Relaxed structures: Zr3Co2Cu3

One point defect at a time was put into Zr3Co2Cu3: Zr vacancy; Cu-on-Zr antisite; C interstitial. The perfect cell has 24 atoms. Its lattice was held, and the atoms relaxed.

Zr3Co2Cu3 (P31m), relaxed in r2SCAN:
{"group": "P31m", "cell": {"a": 6.613, "c": 3.29}, "sites": [["Co", "2b", "1/3", "2/3", 0.4996], ["Cu", "3c", 0, 0.2249, 0.5002], ["Zr", "3c", 0, 0.5903, 0.0001]]}

Zr3Co2Cu3 (P31m), relaxed in PBEsol:
{"group": "P31m", "cell": {"a": 6.526, "c": 3.3}, "sites": [["Co", "2b", "1/3", "2/3", 0.5003], ["Cu", "3c", 0, 0.7735, 0.4999], ["Zr", "3c", 0, 0.4074, 0.9999]]}

A neutral Zr vacancy in Zr3Co2Cu3 (P31m), 24-atom cell, relaxed in r2SCAN:
23
Lattice="6.6126 0 3.2903 -3.3063 5.7267 3.2903 -3.3063 -5.7267 3.2903" pbc="T T T"
Cu -1.505 0 1.631
Cu 0.696 -1.34 1.761
Cu 0.696 1.34 1.761
Zr -1.408 -2.468 3.303
Zr 2.687 0 3.286
Zr -1.408 2.468 3.303
Cu -1.354 0 4.656
Cu 0.758 -1.364 4.758
Cu 0.758 1.364 4.758
Co 0.023 -3.938 4.908
Co 3.304 -1.93 4.908
Co 3.304 1.93 4.908
Co 0.023 3.938 4.908
Co -3.261 -1.619 5.021
Co -3.261 1.619 5.021
Zr 2.629 0 6.506
Zr 1.911 -3.259 6.601
Zr -1.323 -2.261 6.556
Zr -1.323 2.261 6.556
Zr 1.911 3.259 6.601
Cu 0.747 -1.243 8.311
Cu 0.747 1.243 8.311
Cu -1.438 0 8.472

A neutral Zr vacancy in Zr3Co2Cu3 (P31m), 24-atom cell, relaxed in PBEsol:
23
Lattice="6.5255 0 3.3 -3.2628 5.6513 3.3 -3.2628 -5.6513 3.3" pbc="T T T"
Cu -1.493 0 1.632
Cu 0.698 -1.326 1.739
Cu 0.698 1.326 1.739
Zr -1.379 -2.408 3.312
Zr 2.647 0 3.289
Zr -1.379 2.408 3.312
Cu -1.352 0 4.693
Cu 0.755 -1.347 4.781
Cu 0.755 1.347 4.781
Co 0.016 -3.879 4.906
Co 3.261 -1.904 4.928
Co 3.261 1.904 4.928
Co 0.016 3.879 4.906
Co -3.232 -1.623 5.041
Co -3.232 1.623 5.041
Zr 2.581 0 6.539
Zr 1.888 -3.226 6.622
Zr -1.295 -2.22 6.573
Zr -1.295 2.22 6.573
Zr 1.888 3.226 6.622
Cu 0.743 -1.237 8.356
Cu 0.743 1.237 8.356
Cu -1.428 0 8.481

A neutral Cu-on-Zr antisite in Zr3Co2Cu3 (P31m), 24-atom cell, relaxed in r2SCAN:
24
Lattice="6.6126 0 3.2903 -3.3063 5.7267 3.2903 -3.3063 -5.7267 3.2903" pbc="T T T"
Zr 2.636 0 3.176
Zr -1.265 -2.122 3.271
Zr -1.265 2.122 3.271
Cu -2.484 -4.436 4.587
Cu 5.175 0 4.633
Cu -2.484 4.436 4.587
Co 0.01 -3.823 4.744
Co 0.01 3.823 4.744
Co -3.275 -1.959 5.011
Co 3.277 -1.728 5.038
Cu 0.717 -1.25 5.027
Cu 0.717 1.25 5.027
Co 3.277 1.728 5.038
Co -3.275 1.959 5.011
Cu -1.577 0 5.232
Cu -3.897 0 6.526
Zr 1.852 -3.287 6.582
Zr -1.325 -2.49 6.587
Zr -1.325 2.49 6.587
Zr 1.852 3.287 6.582
Zr 2.585 0 6.812
Cu -1.481 0 8.211
Cu 0.774 -1.358 8.487
Cu 0.774 1.358 8.487

A neutral Cu-on-Zr antisite in Zr3Co2Cu3 (P31m), 24-atom cell, relaxed in PBEsol:
24
Lattice="6.5255 0 3.3 -3.2628 5.6513 3.3 -3.2628 -5.6513 3.3" pbc="T T T"
Zr 2.59 0 3.177
Zr -1.244 -2.071 3.278
Zr -1.244 2.071 3.278
Cu -2.448 -4.369 4.602
Cu 5.098 0 4.639
Cu -2.448 4.369 4.602
Co 0.004 -3.758 4.77
Co 0.004 3.758 4.77
Co -3.236 -1.939 5.027
Co 3.236 -1.718 5.045
Cu 0.716 -1.238 5.026
Cu 0.716 1.238 5.026
Co 3.236 1.718 5.045
Co -3.236 1.939 5.027
Cu -1.559 0 5.235
Cu -3.837 0 6.549
Zr 1.829 -3.248 6.604
Zr -1.303 -2.434 6.609
Zr -1.303 2.434 6.609
Zr 1.829 3.248 6.604
Zr 2.538 0 6.825
Cu -1.472 0 8.248
Cu 0.768 -1.341 8.528
Cu 0.768 1.341 8.528

A neutral C interstitial in Zr3Co2Cu3 (P31m), 24-atom cell, relaxed in r2SCAN:
{"group": "R3m", "cell": {"a": 11.453, "c": 9.871}, "sites": [["C", "3a", 0, 0, 0.9979], ["Co", "18c", 0.0002, 0.3349, 0.8331], ["Cu", "9b", 0.0747, 0.1494, 0.5062], ["Cu", "9b", 0.0759, 0.1518, 0.1549], ["Cu", "9b", 0.0764, 0.1528, 0.8405], ["Zr", "9b", 0.1953, 0.3906, 0.3336], ["Zr", "9b", 0.1987, 0.3973, 0.6656], ["Zr", "9b", 0.2007, 0.4015, 0.0003]]}

A neutral C interstitial in Zr3Co2Cu3 (P31m), 24-atom cell, relaxed in PBEsol:
{"group": "R3m", "cell": {"a": 11.303, "c": 9.9}, "sites": [["C", "3a", 0, 0, 0.998], ["Co", "18c", 0.0017, 0.3335, 0.1664], ["Cu", "9b", 0.075, 0.15, 0.5068], ["Cu", "9b", 0.0762, 0.1524, 0.1544], ["Cu", "9b", 0.0766, 0.1531, 0.8406], ["Zr", "9b", 0.1957, 0.3914, 0.3339], ["Zr", "9b", 0.1989, 0.3977, 0.6656], ["Zr", "9b", 0.2016, 0.4032, 0]]}
